Relaxed structures from a DFT study of interstitial Ag in SiO2 (P3221)

They can include metastable forms and reference structures, such as a clean host or a free molecule. Learned potentials proposed many of the starting structures, and made any amorphous part.

A periodic cell (1 Ag, 48 O and 24 Si atoms, charge +3), relaxed in DD-RSH-CAM:
73
Lattice="-4.9196 -8.521 0 -9.8392 0 0 0 0 -10.8317" pbc="T T T"
Si -8.601 -6.307 -10.808
Si -13.358 -6.132 -10.772
Si -6.048 -2.033 -10.811
Si -11.102 -2.222 -10.727
O -7.146 -6.112 -10.196
O -9.665 -1.705 -10.232
O -4.684 -1.799 -10.054
O -4.759 -6.906 -10.041
O -12.05 -5.976 -9.969
O -7.212 -2.408 -9.808
O -9.612 -6.751 -9.678
O -2.277 -2.491 -9.592
Si -6.103 -6.542 -9.085
Si -8.585 -2.183 -9.062
Si -10.957 -6.49 -8.878
Si -3.688 -2.191 -8.877
O -6.483 -7.913 -8.407
O -9.108 -3.531 -8.429
O -11.505 -7.84 -8.274
O -5.811 -5.394 -8.062
O -4.124 -3.512 -8.14
O -8.503 -1.016 -8.006
O -3.522 -0.99 -7.869
O -10.789 -5.367 -7.779
Si -7.435 -8.466 -7.227
Si -9.875 -4.202 -7.187
Si -7.551 -0.009 -7.209
Si -5.094 -4.287 -7.148
O -8.253 -7.25 -6.625
O -13.393 -7.44 -6.515
O -6.131 -3.289 -6.461
O -10.774 -3.095 -6.495
O -8.855 -4.8 -6.11
O -6.676 -0.769 -6.131
O -1.638 -0.619 -6.089
O -4.264 -4.999 -6.002
Si -8.453 -6.196 -5.457
Si -3.662 -6.329 -5.386
Si -6.173 -2.085 -5.409
Si -1.151 -1.966 -5.405
O -12.076 -6.022 -4.758
O -4.722 -1.841 -4.795
O -7.113 -6.088 -4.587
O -9.637 -1.647 -4.612
O -9.57 -6.689 -4.437
O -2.22 -2.465 -4.334
O -4.626 -6.838 -4.199
O -7.16 -2.386 -4.172
Si -10.954 -6.432 -3.731
Si -3.655 -2.27 -3.711
Si -6.018 -6.492 -3.539
Si -8.59 -2.148 -3.549
O -11.369 -7.812 -3.006
O -4.103 -3.585 -2.942
O -9.085 -3.423 -2.766
O -6.424 -7.849 -2.657
O -10.847 -5.352 -2.566
O -3.547 -1.095 -2.593
O -5.859 -5.418 -2.381
O -8.456 -0.937 -2.394
Si -7.24 -0.004 -1.887
Si -9.984 -4.283 -1.786
Si -4.985 -4.224 -1.798
Si -2.732 -0.01 -1.847
O -8.511 -7.485 -1.076
O -13.175 -7.383 -1.099
O -5.914 -3.161 -1.088
O -11.004 -3.307 -1.014
Ag -4.966 -8.346 -0.908
O -9.06 -4.978 -0.698
O -3.997 -4.853 -0.683
O -1.696 -0.773 -0.71
O -6.42 -0.661 -0.738

A periodic cell (1 Ag, 48 O and 24 Si atoms, charge +2, net moment 1 μB), relaxed in DD-RSH-CAM:
73
Lattice="-4.9196 -8.521 0 -9.8392 0 0 0 0 -10.8317" pbc="T T T"
Si -8.576 -6.312 -10.805
Si -13.309 -6.123 -10.786
Si -1.316 -2.217 -10.759
Si -6.06 -2.043 -10.822
O -7.11 -6.136 -10.205
O -9.715 -1.741 -10.223
O -12.007 -5.884 -9.969
O -4.698 -1.844 -10.044
O -4.675 -6.814 -9.946
O -7.237 -2.406 -9.828
O -9.586 -6.725 -9.655
O -2.281 -2.559 -9.585
Si -6.05 -6.534 -9.086
Si -8.616 -2.176 -9.087
Si -10.95 -6.451 -8.887
Si -3.68 -2.224 -8.882
O -6.454 -7.908 -8.407
O -9.093 -3.519 -8.4
O -11.522 -7.803 -8.296
O -4.131 -3.53 -8.121
O -5.867 -5.395 -8.016
O -8.51 -1 -8.033
O -3.497 -1.005 -7.89
O -10.774 -5.363 -7.75
Si -12.48 -8.516 -7.238
Si -7.417 -8.47 -7.245
Si -9.867 -4.19 -7.17
Si -5.107 -4.301 -7.134
O -8.248 -7.262 -6.633
O -13.395 -7.44 -6.51
O -6.144 -3.288 -6.477
O -10.77 -3.097 -6.458
O -6.68 -0.765 -6.166
O -8.843 -4.797 -6.106
O -1.632 -0.623 -6.094
O -4.266 -5.004 -5.985
Si -8.439 -6.198 -5.47
Si -3.674 -6.342 -5.365
Si -6.185 -2.081 -5.433
Si -1.15 -1.956 -5.376
O -4.726 -1.852 -4.837
O -12.086 -6.045 -4.729
O -7.097 -6.061 -4.615
O -9.638 -1.641 -4.588
O -9.564 -6.691 -4.461
O -2.237 -2.435 -4.312
O -4.652 -6.865 -4.199
O -7.168 -2.405 -4.211
Si -10.937 -6.451 -3.722
Si -3.69 -2.257 -3.71
Si -6.052 -6.529 -3.533
Si -8.567 -2.123 -3.527
O -11.31 -7.835 -3.005
O -4.138 -3.586 -2.962
O -6.532 -7.87 -2.72
O -9.064 -3.407 -2.749
O -10.799 -5.357 -2.575
O -3.647 -1.076 -2.61
O -5.86 -5.448 -2.377
O -8.381 -0.927 -2.415
Si -12.143 -8.475 -1.854
Si -9.96 -4.278 -1.777
Si -4.988 -4.245 -1.798
Si -2.774 -0.045 -1.833
O -8.539 -7.487 -1.071
O -13.064 -7.32 -1.085
O -5.928 -3.181 -1.093
O -11.01 -3.335 -1.019
Ag -4.995 -8.326 -0.907
O -9.031 -4.971 -0.688
O -3.982 -4.839 -0.693
O -1.825 -0.844 -0.722
O -6.387 -0.663 -0.734

A periodic cell (1 Ag, 48 O and 24 Si atoms, charge +1), relaxed in DD-RSH-CAM:
73
Lattice="-4.9196 -8.521 0 -9.8392 0 0 0 0 -10.8317" pbc="T T T"
Si -8.618 -6.325 -10.825
O -4.813 -1.751 -10.076
O -12.102 -5.813 -10.037
O -7.333 -5.842 -10.02
O -9.718 -2.265 -10.034
Ag -9.447 -0.003 -9.933
O -9.732 -6.775 -9.786
O -4.799 -6.263 -9.83
O -7.182 -2.714 -9.825
O -2.413 -2.683 -9.842
Si -11.08 -6.484 -9.006
Si -6.184 -6.204 -9.008
Si -8.518 -2.564 -8.995
Si -3.698 -2.202 -9.037
O -11.702 -7.852 -8.466
O -6.418 -7.677 -8.41
O -8.869 -3.862 -8.18
O -4.173 -3.432 -8.161
O -3.34 -0.963 -8.112
O -8.413 -1.273 -8.032
O -10.839 -5.495 -7.784
O -6.058 -5.169 -7.831
Si -7.338 -8.457 -7.335
Si -7.548 -0.117 -7.304
Si -9.902 -4.413 -7.086
Si -5.013 -4.231 -7.078
O -13.453 -7.639 -6.558
O -8.255 -7.406 -6.582
O -10.77 -3.207 -6.531
O -6.53 -0.752 -6.277
O -1.473 -0.692 -6.311
O -4.034 -5.108 -6.191
O -5.858 -3.243 -6.182
O -9.066 -5.049 -5.9
Si -13.455 -6.461 -5.472
Si -10.916 -2.002 -5.498
Si -8.487 -6.425 -5.351
Si -6.027 -1.922 -5.321
O -11.995 -6.318 -4.867
O -9.545 -1.728 -4.741
O -4.629 -1.489 -4.698
O -7.118 -6.166 -4.597
O -2.198 -2.359 -4.433
O -9.548 -7.038 -4.333
O -4.625 -6.798 -4.289
O -7.075 -2.211 -4.164
Si -10.946 -6.605 -3.709
Si -3.568 -2.101 -3.679
Si -8.535 -2.066 -3.558
Si -5.996 -6.524 -3.532
O -4.143 -3.479 -3.13
O -10.779 -5.282 -2.851
O -11.446 -7.776 -2.752
O -8.952 -3.419 -2.839
O -6.391 -7.835 -2.72
O -5.852 -5.318 -2.499
O -8.534 -0.887 -2.473
O -3.337 -1.118 -2.449
Si -9.933 -4.296 -1.954
Si -4.982 -4.113 -1.944
Si -12.468 -8.409 -1.727
Si -2.418 -0.069 -1.696
O -10.978 -3.357 -1.2
O -5.917 -3.028 -1.248
O -13.331 -7.252 -1.001
O -8.258 -7.562 -0.918
O -9.096 -5.097 -0.87
O -3.951 -4.664 -0.849
O -1.5 -0.851 -0.622
O -6.786 -0.675 -0.563
Si -3.599 -5.963 -0.036
Si -11.103 -2.322 -0.023
Si -6.16 -2.043 -0.025

A periodic cell (1 Ag, 48 O and 24 Si atoms, net moment 1 μB), relaxed in DD-RSH-CAM:
73
Lattice="-4.9196 -8.521 0 -9.8392 0 0 0 0 -10.8317" pbc="T T T"
Si -8.495 -6.338 -10.771
O -7.09 -6.024 -10.095
O -11.971 -5.933 -10.13
O -9.844 -2.082 -10.087
O -4.809 -1.766 -10.099
O -7.286 -2.483 -9.872
O -9.557 -6.737 -9.659
O -2.466 -2.792 -9.746
O -4.522 -6.138 -9.46
Si -8.627 -2.311 -9.053
Si -10.99 -6.464 -9.008
Si -6.015 -6.321 -8.952
Si -3.761 -2.236 -8.997
O -11.542 -7.813 -8.358
O -6.309 -7.801 -8.389
O -8.947 -3.631 -8.247
O -4.364 -3.383 -8.097
O -8.504 -1.067 -8.062
O -3.339 -0.991 -8.108
O -10.826 -5.375 -7.849
O -6.171 -5.285 -7.75
Si -7.323 -8.479 -7.351
Si -7.572 -0.006 -7.301
Si -9.901 -4.291 -7.151
Si -5.197 -4.24 -7.05
O -8.208 -7.325 -6.717
O -13.407 -7.465 -6.551
O -10.817 -3.171 -6.492
O -6.169 -3.278 -6.253
O -6.667 -0.742 -6.217
O -1.605 -0.69 -6.185
O -4.18 -4.983 -6.072
O -8.989 -4.943 -6.025
Si -8.462 -6.346 -5.493
Si -3.664 -6.342 -5.419
Si -1.162 -2.01 -5.419
Si -6.187 -1.978 -5.346
O -12.068 -6.108 -4.764
O -4.708 -1.732 -4.815
O -9.638 -1.733 -4.653
O -9.598 -6.982 -4.588
O -7.152 -6.142 -4.621
O -4.685 -6.824 -4.289
O -2.26 -2.432 -4.347
O -7.161 -2.25 -4.123
Si -10.916 -6.62 -3.788
Si -3.688 -2.197 -3.688
Si -6.062 -6.56 -3.538
Si -8.603 -2.06 -3.488
O -11.333 -7.986 -3.089
O -4.164 -3.54 -2.99
O -6.514 -7.897 -2.777
O -10.588 -5.471 -2.742
O -9.029 -3.388 -2.732
O -3.594 -1.041 -2.593
O -5.917 -5.38 -2.482
O -8.523 -0.843 -2.45
Si -12.307 -8.369 -1.887
Si -9.896 -4.374 -1.842
Si -5.024 -4.228 -1.831
Si -2.611 -0.104 -1.786
O -12.894 -6.984 -1.379
O -5.976 -3.123 -1.179
O -11.025 -3.528 -1.095
O -8.349 -7.549 -0.967
O -1.806 -1.044 -0.751
O -8.968 -5.046 -0.738
O -4.074 -4.813 -0.71
O -6.595 -0.631 -0.744
Si -6.163 -2.004 -0.067
Ag -4.833 -8.363 -0.006
Si -3.565 -6.172 -0.004
Si -1.393 -2.41 -0.004

A periodic cell (1 Ag, 48 O and 24 Si atoms, charge -1), relaxed in DD-RSH-CAM:
73
Lattice="-4.9196 -8.521 0 -9.8392 0 0 0 0 -10.8317" pbc="T T T"
Si -8.481 -6.344 -10.743
O -12.01 -6 -10.111
O -9.897 -2.113 -10.067
O -4.841 -1.765 -10.089
O -7.1 -5.997 -10.047
O -7.326 -2.458 -9.918
O -2.519 -2.843 -9.766
O -9.564 -6.74 -9.652
O -4.506 -5.897 -9.352
Si -8.648 -2.303 -9.068
Si -11.013 -6.479 -9.014
Si -3.781 -2.232 -9.001
Si -5.969 -6.26 -8.936
O -6.241 -7.754 -8.362
O -11.499 -7.834 -8.31
O -8.941 -3.627 -8.25
O -3.274 -0.964 -8.183
O -8.505 -1.077 -8.055
O -4.41 -3.291 -8.017
O -10.827 -5.374 -7.859
O -6.238 -5.26 -7.703
Si -7.278 -8.463 -7.385
Si -7.569 -0.022 -7.294
Si -9.894 -4.299 -7.165
Si -5.22 -4.243 -7.031
O -8.204 -7.344 -6.75
O -13.401 -7.487 -6.534
O -10.8 -3.183 -6.479
O -6.176 -3.317 -6.167
O -6.687 -0.779 -6.204
O -1.595 -0.703 -6.208
O -4.172 -4.999 -6.089
O -8.97 -4.951 -6.05
Si -8.466 -6.366 -5.532
Si -3.668 -6.351 -5.419
Si -1.164 -2.014 -5.42
Si -6.202 -1.992 -5.307
O -4.724 -1.721 -4.789
O -9.627 -7.007 -4.674
O -12.086 -6.11 -4.748
O -7.173 -6.18 -4.635
O -9.653 -1.73 -4.631
O -2.278 -2.425 -4.361
O -4.705 -6.83 -4.306
O -7.18 -2.255 -4.089
Si -10.906 -6.64 -3.808
Si -3.697 -2.195 -3.674
Si -6.076 -6.565 -3.545
Si -8.612 -2.011 -3.455
O -11.277 -8.031 -3.136
O -4.161 -3.539 -2.978
O -6.52 -7.902 -2.782
O -10.485 -5.462 -2.823
O -9.038 -3.315 -2.656
O -3.592 -1.032 -2.591
O -5.956 -5.351 -2.532
O -8.516 -0.758 -2.479
Si -12.278 -8.298 -1.903
Si -9.883 -4.388 -1.838
Si -5.026 -4.255 -1.825
Si -2.592 -0.117 -1.771
O -12.693 -6.848 -1.486
O -5.976 -3.131 -1.186
O -11.043 -3.599 -1.074
O -8.307 -7.57 -0.922
O -1.807 -1.104 -0.77
O -6.567 -0.626 -0.792
O -8.951 -5.073 -0.748
O -4.115 -4.88 -0.728
Si -6.176 -1.994 -0.095
Ag -4.826 -8.357 -0.004
Si -3.637 -6.299 -0.004
Si -1.425 -2.463 -0.004

A periodic cell (48 O and 24 Si atoms), relaxed in DD-RSH-CAM:
72
Lattice="-4.9196 -8.521 0 -9.8392 0 0 0 0 -10.8317" pbc="T T T"
Si -8.564 -6.296 -10.83
Si -6.107 -2.026 -10.83
O -12.074 -6.011 -10.127
O -7.165 -6.045 -10.119
O -9.616 -1.792 -10.125
O -4.708 -1.759 -10.12
O -9.627 -6.763 -9.739
O -4.697 -6.73 -9.735
O -7.155 -2.512 -9.732
O -2.245 -2.476 -9.74
Si -11.026 -6.495 -9.029
Si -6.1 -6.493 -9.023
Si -8.557 -2.253 -9.028
Si -3.644 -2.225 -9.03
O -11.534 -7.836 -8.344
O -6.565 -7.849 -8.332
O -9.042 -3.593 -8.33
O -4.129 -3.567 -8.333
O -10.874 -5.372 -7.91
O -5.964 -5.354 -7.92
O -8.419 -1.12 -7.918
O -3.497 -1.093 -7.92
Si -9.958 -4.272 -7.218
Si -5.028 -4.275 -7.223
Si -7.501 -0.021 -7.227
Si -2.57 -0.004 -7.223
O -13.35 -7.477 -6.499
O -8.399 -7.419 -6.532
O -10.882 -3.174 -6.532
O -5.935 -3.198 -6.488
O -4.086 -4.974 -6.147
O -9.043 -4.944 -6.101
O -6.548 -0.705 -6.15
O -1.659 -0.694 -6.114
Si -13.466 -6.311 -5.419
Si -8.545 -6.291 -5.417
Si -11.011 -2.039 -5.421
Si -6.074 -2.031 -5.416
O -12.056 -6.071 -4.722
O -7.142 -6.029 -4.715
O -9.603 -1.794 -4.725
O -4.674 -1.762 -4.714
O -9.593 -6.76 -4.313
O -4.684 -6.728 -4.303
O -7.136 -2.452 -4.306
O -2.223 -2.492 -4.313
Si -10.994 -6.49 -3.612
Si -6.092 -6.481 -3.607
Si -8.546 -2.21 -3.609
Si -3.625 -2.23 -3.611
O -11.464 -7.816 -2.876
O -6.576 -7.827 -2.913
O -4.121 -3.577 -2.926
O -9.003 -3.547 -2.879
O -10.856 -5.321 -2.542
O -5.963 -5.345 -2.497
O -3.48 -1.1 -2.497
O -8.431 -1.042 -2.531
Si -12.42 -8.5 -1.801
Si -7.49 -8.517 -1.805
Si -9.948 -4.246 -1.805
Si -5.039 -4.248 -1.811
O -13.338 -7.399 -1.112
O -8.416 -7.427 -1.109
O -10.884 -3.165 -1.11
O -5.953 -3.147 -1.119
O -9.052 -4.954 -0.694
O -4.126 -4.928 -0.696
O -6.618 -0.686 -0.682
O -1.647 -0.672 -0.695
Si -3.638 -6.269 0.001
Si -1.181 -2.028 -0.005

A periodic cell (1 Ag, 48 O and 24 Si atoms, charge +1), relaxed in HSE06:
73
Lattice="-4.9196 -8.521 0 -9.8392 0 0 0 0 -10.8317" pbc="T T T"
Si -8.602 -6.295 -10.825
O -4.716 -1.728 -10.163
O -12.001 -5.795 -10.105
O -7.236 -5.827 -10.111
O -9.623 -2.25 -10.117
Ag -9.36 -0.003 -9.933
O -7.081 -2.733 -9.757
O -2.315 -2.699 -9.751
O -9.635 -6.8 -9.699
O -4.704 -6.278 -9.747
Si -11.047 -6.496 -8.999
Si -6.162 -6.245 -9.008
Si -8.478 -2.586 -8.997
Si -3.681 -2.231 -9.037
O -11.715 -7.88 -8.503
O -6.458 -7.744 -8.461
O -8.879 -3.915 -8.222
O -4.234 -3.501 -8.238
O -8.423 -1.315 -7.977
O -3.41 -1.015 -8.027
O -6.113 -5.248 -7.768
O -10.887 -5.509 -7.74
Si -7.394 -8.449 -7.321
Si -7.573 -0.101 -7.292
Si -9.936 -4.388 -7.087
Si -5.066 -4.233 -7.077
O -13.523 -7.587 -6.613
O -8.322 -7.334 -6.638
O -10.815 -3.136 -6.602
O -5.951 -3.193 -6.248
O -6.534 -0.648 -6.208
O -1.528 -0.61 -6.218
O -4.049 -5.03 -6.122
O -9.102 -4.968 -5.844
Si -13.447 -6.433 -5.473
Si -10.909 -1.97 -5.489
Si -8.472 -6.368 -5.356
Si -6.016 -1.887 -5.318
O -11.936 -6.339 -4.934
O -9.479 -1.713 -4.801
O -4.555 -1.51 -4.761
O -7.042 -6.115 -4.675
O -2.122 -2.412 -4.356
O -9.474 -7.017 -4.27
O -4.56 -6.815 -4.231
O -7.016 -2.191 -4.097
Si -10.936 -6.64 -3.713
Si -3.552 -2.158 -3.674
Si -8.527 -2.094 -3.558
Si -5.99 -6.556 -3.541
O -4.18 -3.558 -3.186
O -8.967 -3.497 -2.906
O -11.45 -7.879 -2.82
O -6.445 -7.916 -2.812
O -10.871 -5.332 -2.786
O -5.896 -5.389 -2.43
O -3.403 -1.191 -2.394
O -8.602 -0.938 -2.42
Si -9.987 -4.293 -1.954
Si -5.016 -4.138 -1.943
Si -12.492 -8.426 -1.738
Si -2.474 -0.076 -1.71
O -11.033 -3.277 -1.264
O -5.967 -3.015 -1.292
O -13.342 -7.21 -1.057
O -8.329 -7.509 -1.004
O -9.158 -5.026 -0.792
O -3.962 -4.612 -0.806
O -1.539 -0.782 -0.569
O -6.8 -0.648 -0.526
Si -3.559 -5.941 -0.034
Si -11.082 -2.282 -0.023
Si -6.128 -2.031 -0.031

A periodic cell (1 Ag, 48 O and 24 Si atoms, charge +1), relaxed in DD-RSH-CAM:
73
Lattice="-4.9196 -8.521 0 -9.8392 0 0 0 0 -10.8317" pbc="T T T"
Si -8.618 -6.325 -10.826
O -4.808 -1.746 -10.083
O -7.325 -5.855 -10.027
O -12.099 -5.824 -10.047
O -9.715 -2.246 -10.031
Ag -9.381 -0.003 -9.933
O -9.727 -6.781 -9.779
O -4.796 -6.281 -9.832
O -7.179 -2.704 -9.815
O -2.405 -2.671 -9.836
Si -11.08 -6.49 -9.008
Si -6.182 -6.223 -9.01
Si -8.518 -2.557 -8.99
Si -3.698 -2.201 -9.036
O -11.703 -7.858 -8.464
O -6.421 -7.693 -8.41
O -8.88 -3.861 -8.19
O -4.176 -3.443 -8.179
O -3.352 -0.971 -8.094
O -8.415 -1.276 -8.011
O -10.846 -5.497 -7.787
O -6.052 -5.186 -7.835
Si -7.343 -8.461 -7.329
Si -7.547 -0.116 -7.294
Si -9.908 -4.414 -7.092
Si -5.014 -4.234 -7.088
O -13.445 -7.627 -6.553
O -8.258 -7.405 -6.582
O -10.776 -3.207 -6.538
O -6.53 -0.743 -6.262
O -1.481 -0.692 -6.299
O -4.034 -5.096 -6.186
O -5.866 -3.238 -6.206
O -9.068 -5.045 -5.906
Si -13.453 -6.448 -5.468
Si -10.919 -2.008 -5.497
Si -8.486 -6.418 -5.353
Si -6.027 -1.928 -5.326
O -11.992 -6.299 -4.863
O -9.543 -1.738 -4.745
O -4.627 -1.503 -4.701
O -7.115 -6.153 -4.604
O -2.195 -2.372 -4.426
O -9.546 -7.023 -4.329
O -4.624 -6.788 -4.286
O -7.073 -2.23 -4.168
Si -10.947 -6.599 -3.705
Si -3.566 -2.108 -3.677
Si -8.534 -2.079 -3.563
Si -5.999 -6.518 -3.534
O -4.146 -3.482 -3.123
O -11.446 -7.784 -2.767
O -10.786 -5.287 -2.827
O -8.952 -3.43 -2.844
O -6.398 -7.835 -2.733
O -5.858 -5.319 -2.493
O -8.526 -0.897 -2.48
O -3.34 -1.119 -2.45
Si -9.935 -4.292 -1.943
Si -4.988 -4.112 -1.939
Si -12.466 -8.411 -1.737
Si -2.423 -0.064 -1.702
O -10.972 -3.34 -1.197
O -5.925 -3.028 -1.244
O -13.333 -7.249 -1.021
O -8.27 -7.553 -0.938
O -9.099 -5.084 -0.851
O -3.962 -4.665 -0.84
O -1.503 -0.834 -0.621
O -6.787 -0.67 -0.565
Si -3.599 -5.97 -0.041
Si -11.101 -2.303 -0.021
Si -6.161 -2.037 -0.022

A periodic cell (1 Ag, 48 O and 24 Si atoms, charge +2, atomic moments summing to 0.9 μB), relaxed in r2SCAN:
73
Lattice="-4.9196 -8.521 0 -9.8392 0 0 0 0 -10.8317" pbc="T T T"
Si -8.551 -6.234 -10.802
Si -6.082 -2.037 -10.827
O -11.968 -5.895 -10.163
O -9.568 -2.117 -10.184
O -4.632 -1.773 -10.185
O -7.146 -5.804 -10.111
Ag -9.54 -0.036 -9.942
O -4.66 -6.483 -9.683
O -7.035 -2.658 -9.657
O -2.223 -2.688 -9.69
O -9.55 -6.755 -9.645
Si -10.998 -6.496 -8.996
Si -6.168 -6.299 -8.956
Si -8.464 -2.512 -8.976
Si -3.645 -2.29 -9.016
O -11.624 -7.887 -8.458
O -6.531 -7.81 -8.47
O -4.21 -3.618 -8.316
O -8.948 -3.808 -8.213
O -8.527 -1.143 -8.058
O -3.438 -1.118 -7.937
O -10.938 -5.441 -7.782
O -6.055 -5.332 -7.709
Si -7.459 -8.488 -7.273
Si -7.591 -0.009 -7.27
Si -9.997 -4.342 -7.075
Si -5.052 -4.224 -7.08
O -13.511 -7.43 -6.656
O -8.404 -7.35 -6.647
O -10.883 -3.108 -6.555
O -5.975 -3.114 -6.394
O -1.559 -0.57 -6.151
O -6.686 -0.652 -6.124
O -4.059 -4.908 -6.018
O -9.125 -4.96 -5.876
Si -8.51 -6.363 -5.363
Si -13.439 -6.341 -5.439
Si -10.95 -1.945 -5.429
Si -6.074 -1.916 -5.323
O -11.925 -6.254 -4.894
O -9.496 -1.712 -4.773
O -7.049 -6.137 -4.729
O -4.616 -1.548 -4.738
O -2.156 -2.38 -4.284
O -9.488 -6.991 -4.232
O -4.553 -6.801 -4.219
O -7.047 -2.351 -4.115
Si -10.965 -6.675 -3.668
Si -6.013 -6.574 -3.574
Si -8.554 -2.211 -3.56
Si -3.608 -2.161 -3.628
O -4.188 -3.571 -3.097
O -9.062 -3.631 -2.991
O -11.558 -7.967 -2.897
O -6.467 -7.952 -2.86
O -10.916 -5.49 -2.575
O -5.961 -5.415 -2.444
O -3.483 -1.164 -2.352
O -8.59 -1.127 -2.337
Si -10.013 -4.346 -1.915
Si -5.076 -4.187 -1.908
Si -7.583 -0.02 -1.741
Si -2.516 -0.041 -1.732
O -11.043 -3.268 -1.272
O -6.021 -3.078 -1.221
O -13.424 -7.37 -1.005
O -8.308 -7.417 -1.029
O -9.127 -4.923 -0.694
O -4.052 -4.722 -0.747
O -1.568 -0.75 -0.564
O -6.734 -0.649 -0.512
Si -3.547 -6.041 -0.036
Si -11.095 -2.266 -0.049
